Monoclinic Ca3MgPNI2 from first principles

This crystal was built from Ca4PAsI2 (P2/m) by replacing 25% of the Ca by Mg in an ordered pattern, then replacing As by N.

How was it computed?
The geometry is from r2SCAN (our DFT code, 500 eV cutoff) under symmetry constraints. Single-point runs followed with the hybrid HSE06 (our DFT code). Values from PBEsol (our DFT code) follow a separate relaxation.

Computing times, on virtual CPUs of a shared Intel Xeon server
Method | k-points | One run
r2SCAN (our DFT code) | 4×6×4 | 2.5 min on 1 CPU
PBEsol (our DFT code) | 4×6×4 | 88 s on 1 CPU
TM (VASP) | 4×6×4 | not given
r2SCAN+rVV10 (our DFT code) | 4×6×4 | 69 s on 1 CPU
HSE06 (our DFT code) | 2×4×2 | 86 s on 1 CPU
DSH (VASP) | 2×4×2 | not given
One run is the wall time to compute the 8-atom cell from scratch, at fixed geometry with those k-points, plus any analysis of its bands, orbitals and charges, which differs between methods. One run of DSH (VASP) leaves out the run for its permittivity.

Spin-orbit coupling is left out of the properties listed below, though the crystal holds I. The formation energy's elemental references include the I2 molecule and orthorhombic P.

Where are the atoms?
data_Ca3MgPNI2
_symmetry_space_group_name_H-M 'Pm'
_symmetry_Int_Tables_number 6
_cell_length_a 6.889
_cell_length_b 4.002
_cell_length_c 7.741
_cell_angle_alpha 90
_cell_angle_beta 109.65
_cell_angle_gamma 90
loop_
_atom_site_label
_atom_site_fract_x
_atom_site_fract_y
_atom_site_fract_z
P1 0.4771 0.5 0.9759
Mg1 0.2382 0 0.8823
Ca1 0.7526 0 0.1689
Ca2 0.2098 0.5 0.1838
Ca3 0.7938 0.5 0.8098
N1 0 0 0.9978
I1 0.015 0.5 0.4981
I2 0.5137 0 0.4834

What does the calculation predict?
Property | r2SCAN | HSE06 | PBEsol
Band gap (eV) | 2.07 | 2.47 | 1.52
Formation energy (eV/atom) | −1.399 | n/a | −1.272
Volume per atom (Å³) | 25.12 | n/a | 24.20
Mean static permittivity | 14.3 | n/a | 15.2
Bulk modulus (GPa) | n/a | n/a | 44
Harmonic-mean electron mass (m_e) | 0.501 | n/a | n/a

In r2SCAN the gap is indirect; the valence edge is mainly P p.

What is known of its stability?
At 0 K, r2SCAN finds no imaginary vibration at the zone centre.